Relaxed structures: SnSb2Te4

Biaxial strain was applied to a sheet of SnSb2Te4 in its plane. Positive strain is tensile. Only the atoms relaxed in the strained cells.

A sheet of SnSb2Te4, relaxed in PBE (GPAW):
7
Lattice="4.3586 0 0 -2.1793 3.7747 0 0 0 24.1057" pbc="T T F"
Te 0 0 6.487
Sb 2.179 1.258 8.145
Te 0 2.516 10.135
Sn 0 0 12.053
Te 2.179 1.258 13.971
Sb 0 2.516 15.96
Te 0 0 17.619

A sheet of SnSb2Te4, -0.8% biaxial strain in its plane, relaxed in PBE (GPAW):
7
Lattice="4.3238 0 0 -2.1619 3.7445 0 0 0 24.1057" pbc="T T F"
Te 0 0 6.445
Sb 2.162 1.248 8.119
Te 0 2.496 10.122
Sn 0 0 12.053
Te 2.162 1.248 13.984
Sb 0 2.496 15.987
Te 0 0 17.661

A sheet of SnSb2Te4, +0.8% biaxial strain in its plane, relaxed in PBE (GPAW):
7
Lattice="4.3935 0 0 -2.1968 3.8049 0 0 0 24.1057" pbc="T T F"
Te 0 0 6.529
Sb 2.197 1.268 8.172
Te 0 2.537 10.148
Sn 0 0 12.053
Te 2.197 1.268 13.958
Sb 0 2.537 15.933
Te 0 0 17.577

A sheet of SnSb2Te4, +1.6% biaxial strain in its plane, relaxed in PBE (GPAW):
7
Lattice="4.4284 0 0 -2.2142 3.8351 0 0 0 24.1057" pbc="T T F"
Te 0 0 6.571
Sb 2.214 1.278 8.199
Te 0 2.557 10.161
Sn 0 0 12.053
Te 2.214 1.278 13.945
Sb 0 2.557 15.907
Te 0 0 17.535
